Relaxed structures: Ni5Sn

One point defect at a time was put into Ni5Sn: Ni vacancy (next to 9 Ni and 3 Sn); Ni vacancy (next to 10 Ni and 2 Sn); Sn-on-Ni antisite (next to 10 Ni and 2 Sn). The perfect cell has 24 atoms. Its lattice was held, and the atoms relaxed.

Ni5Sn (R32), spin-polarized, relaxed in r2SCAN:
{"group": "R32", "cell": {"a": 4.426, "c": 12.66}, "sites": [["Ni", "6c", 0, 0, 0.1681], ["Ni", "9d", 0, 0.6794, 0], ["Sn", "3b", 0, 0, 0.5]]}

A neutral Ni vacancy (next to 9 Ni and 3 Sn) in Ni5Sn (R32), 24-atom cell, spin-polarized, relaxed in r2SCAN:
{"group": "R3", "cell": {"a": 8.852, "c": 12.66}, "sites": [["Ni", "3a", 0, 0, 0.1675], ["Ni", "9b", 0.0028, 0.1706, 0.3315], ["Ni", "9b", 0.0033, 0.5012, 0.1673], ["Ni", "9b", 0.0048, 0.5037, 0.8316], ["Ni", "9b", 0.006, 0.6721, 0.3334], ["Ni", "9b", 0.1642, 0.0061, 0.0035], ["Ni", "9b", 0.1654, 0.4899, 0.3318], ["Sn", "3a", 0, 0, 0.4993], ["Sn", "9b", 0.019, 0.5096, 0.5012]]}

A neutral Ni vacancy (next to 9 Ni and 3 Sn) in Ni5Sn (R32), 24-atom cell, spin-polarized, relaxed in PBEsol:
{"group": "R3", "cell": {"a": 8.824, "c": 12.553}, "sites": [["Ni", "3a", 0, 0, 0.168], ["Ni", "9b", 0.0019, 0.17, 0.3316], ["Ni", "9b", 0.0041, 0.5017, 0.1667], ["Ni", "9b", 0.0047, 0.671, 0.3334], ["Ni", "9b", 0.0054, 0.504, 0.8322], ["Ni", "9b", 0.1647, 0.0056, 0.0035], ["Ni", "9b", 0.1661, 0.4918, 0.3316], ["Sn", "3a", 0, 0, 0.499], ["Sn", "9b", 0.0196, 0.5098, 0.5011]]}

A neutral Ni vacancy (next to 10 Ni and 2 Sn) in Ni5Sn (R32), 24-atom cell, spin-polarized, relaxed in r2SCAN:
23
Lattice="4.426 2.5554 -4.2199 0 5.1107 4.2199 4.426 -2.5554 4.2199" pbc="T T T"
Ni 4.421 2.524 -2.103
Sn 4.498 5.031 -1.945
Ni 7.408 0.006 0.006
Ni 5.13 1.176 -0.02
Ni 2.859 2.594 -0.014
Ni 7.365 2.603 0.035
Sn 4.498 2.635 1.945
Sn 2.228 -1.278 2.11
Sn 6.616 -1.278 2.11
Ni 4.431 0.029 2.138
Ni 2.287 1.282 2.071
Ni 6.656 1.292 2.095
Ni 2.23 3.819 2.125
Ni 6.713 3.829 2.149
Ni 4.421 5.142 2.103
Ni 5.093 -1.282 4.241
Ni 5.155 1.278 4.22
Ni 2.939 2.508 4.185
Ni 7.285 2.517 4.234
Ni 5.093 3.837 4.199
Ni 0.704 3.934 4.24
Ni 2.982 5.105 4.214
Ni 4.431 2.526 6.301

A neutral Ni vacancy (next to 10 Ni and 2 Sn) in Ni5Sn (R32), 24-atom cell, spin-polarized, relaxed in PBEsol:
23
Lattice="4.4121 2.5473 -4.1842 0 5.0947 4.1842 4.4121 -2.5473 4.1842" pbc="T T T"
Ni 4.409 2.52 -2.076
Sn 4.478 5.016 -1.937
Ni 7.385 0.005 0.007
Ni 5.121 1.185 -0.019
Ni 2.854 2.586 -0.012
Ni 7.334 2.592 0.031
Sn 4.478 2.626 1.937
Sn 2.223 -1.274 2.092
Sn 6.597 -1.274 2.092
Ni 4.418 0.027 2.111
Ni 2.273 1.278 2.068
Ni 6.629 1.287 2.081
Ni 2.217 3.808 2.104
Ni 6.685 3.817 2.116
Ni 4.409 5.122 2.076
Ni 5.09 -1.281 4.207
Ni 5.131 1.274 4.184
Ni 2.922 2.503 4.153
Ni 7.266 2.508 4.196
Ni 5.09 3.828 4.161
Ni 0.709 3.91 4.203
Ni 2.973 5.09 4.177
Ni 4.418 2.521 6.257

A neutral Sn-on-Ni antisite (next to 10 Ni and 2 Sn) in Ni5Sn (R32), 24-atom cell, spin-polarized, relaxed in r2SCAN:
24
Lattice="4.426 2.5554 -4.2199 0 5.1107 4.2199 4.426 -2.5554 4.2199" pbc="T T T"
Sn 2.238 1.278 -2.11
Sn 6.598 1.278 -2.11
Ni 4.403 2.585 -2.147
Ni 7.427 0.008 -0.006
Ni 0.74 1.232 -0.033
Ni 5.13 1.203 0.026
Ni 2.943 2.584 0.023
Sn 5.262 3.833 0
Ni 2.164 1.288 2.016
Ni 4.427 -0.036 2.092
Ni 6.625 1.28 2.084
Ni 2.199 3.831 2.136
Ni 4.403 5.081 2.147
Ni 6.59 3.823 2.204
Sn 4.35 2.456 2.269
Ni 2.995 -0.003 4.127
Ni 5.297 1.278 4.22
Ni 7.369 2.527 4.197
Ni 0.704 3.908 4.194
Ni 3.001 5.103 4.225
Ni 2.995 2.558 4.313
Ni 5.166 3.879 4.253
Sn 4.35 0.099 6.171
Ni 4.427 2.592 6.348

A neutral Sn-on-Ni antisite (next to 10 Ni and 2 Sn) in Ni5Sn (R32), 24-atom cell, spin-polarized, relaxed in PBEsol:
24
Lattice="4.4121 2.5473 -4.1842 0 5.0947 4.1842 4.4121 -2.5473 4.1842" pbc="T T T"
Sn 2.231 1.274 -2.092
Sn 6.579 1.274 -2.092
Ni 4.39 2.576 -2.133
Ni 7.399 0.007 -0.006
Ni 5.118 1.205 0.027
Ni 2.935 2.572 0.021
Sn 5.239 3.821 0
Ni 2.158 1.284 1.995
Ni 4.416 -0.036 2.076
Ni 6.609 1.276 2.067
Ni 2.197 3.818 2.118
Ni 4.39 5.066 2.133
Sn 4.338 2.446 2.247
Ni 6.57 3.811 2.189
Ni 2.981 -0.002 4.095
Ni 5.145 -1.313 4.151
Ni 5.274 1.274 4.184
Ni 7.347 2.523 4.164
Ni 0.706 3.889 4.157
Ni 5.145 3.86 4.217
Ni 2.987 5.087 4.19
Ni 2.981 2.549 4.273
Sn 4.338 0.101 6.122
Ni 4.416 2.583 6.292
